In7P5As2 (Imm2)

The starting structure is that of InP (F-43m), with 2/7 of the P replaced by As in one ordered arrangement.

How was it computed?
We optimised the atoms and lattice with plane-wave PBEsol in VASP, keeping the symmetry. We then ran the hybrid HSE06+D3(BJ) (VASP) and SCAN (VASP) on the result. For comparison we relaxed it with the machine-learned potential PET-OMat-S.

Computing times, on virtual CPUs of a shared server
Method | k-points | One run
PBEsol (VASP) | 6×6×6 | 2.6 min on 8 CPUs
SCAN (VASP) | 6×6×6 | 7.2 min on 12 CPUs
HSE06+D3(BJ) (VASP) | 3×3×3 | 10 min on 16 CPUs
PET-OMat-S | n/a | under 1 s on 1 CPU
One run is the wall time to compute the 14-atom cell from scratch, at fixed geometry with those k-points, plus any analysis of its bands, orbitals and charges, which differs between methods.

The formation energy's elemental references include orthorhombic P.

What does the calculation predict?
Band gap (eV): PBEsol gives 0.16, HSE06+D3(BJ) gives 1.05, SCAN gives 0.56
Formation energy (eV/atom): PBEsol gives −0.197, PET-OMat-S gives −0.228
Volume per atom (Å³): PBEsol gives 26.18, PET-OMat-S gives 27.32
Bulk modulus (GPa): PET-OMat-S gives 55

The PBEsol gap is so narrow that the bands may be crossed or inverted.

What is known of its stability?
At 0 K, PET-OMat-S finds no imaginary vibration in a supercell of 56 atoms.

Where are the atoms?
The crystal is orthorhombic (Imm2). Its primitive cell in fractional coordinates:
a, b, c = 4.202, 5.93, 15.149 Å; α, β, γ = 78.71°, 97.97°, 90°
P 0.5701 0.6797 0.1401
P 0.14 0.1109 0.2801
P 0.86 0.3909 0.7199
P 0.4299 0.8199 0.8599
P 0 0.2492 0
As 0.7131 0.5364 0.4261
As 0.2869 0.9626 0.5739
In 0.0702 0.9257 0.1404
In 0.6399 0.3555 0.2798
In 0.2117 0.7991 0.4234
In 0.7883 0.2225 0.5766
In 0.3601 0.6353 0.7202
In 0.9298 0.0661 0.8596
In 0.5 0.4961 0